Relaxed structures: TeMoO6

In TeMoO6, every Te atom was replaced by S, Cr or Re. Each began in the structure of TeMoO6, and the atoms and the lattice relaxed within its symmetry.

SMoO6 (P4/mbm), unstable to distortion according to a learned potential, relaxed in PBEsol (VASP):
{"group": "P4/mbm", "cell": {"a": 4.95, "c": 6.985}, "sites": [["Mo", "2a", 0, 0, 0], ["O", "4e", 0, 0, 0.2714], ["O", "4g", 0.1622, 0.6622, 0], ["O", "4h", 0.1866, 0.3134, 0.5], ["S", "2b", 0, 0, 0.5]]}

CrMoO6 (P4/mbm), unstable to distortion according to a learned potential, relaxed in PBEsol (VASP):
{"group": "P4/mbm", "cell": {"a": 5.114, "c": 7.369}, "sites": [["Cr", "2b", 0, 0, 0.5], ["Mo", "2a", 0, 0, 0], ["O", "4e", 0, 0, 0.2556], ["O", "4g", 0.1762, 0.6762, 0], ["O", "4h", 0.247, 0.253, 0.5]]}

ReMoO6 (P4/mbm), unstable to distortion according to a learned potential, relaxed in PBEsol (VASP):
{"group": "P4/mbm", "cell": {"a": 5.332, "c": 7.566}, "sites": [["Mo", "2a", 0, 0, 0], ["O", "4e", 0, 0, 0.2534], ["O", "4g", 0.2315, 0.7315, 0], ["O", "4h", 0.2478, 0.7478, 0.5], ["Re", "2b", 0, 0, 0.5]]}
